Relaxed structures: PdGe

In PdGe, every Pd atom was replaced by Co, Ni, Ru or Pt. Each began in the structure of PdGe, and the atoms and the lattice relaxed within its symmetry.

NiGe (Pnma), held on the lattice of PdGe, relaxed in r2SCAN (VASP):
{"group": "Pnma", "cell": {"a": 5.797, "b": 3.547, "c": 6.283}, "sites": [["Ge", "4c", 0.2052, 0.25, 0.4181], ["Ni", "4c", 0.0097, 0.75, 0.2027]]}

NiGe (Pnma), held on the lattice of PdGe, relaxed in PBEsol (VASP):
{"group": "Pnma", "cell": {"a": 5.762, "b": 3.532, "c": 6.221}, "sites": [["Ge", "4c", 0.2021, 0.25, 0.4163], ["Ni", "4c", 0.0054, 0.75, 0.1974]]}
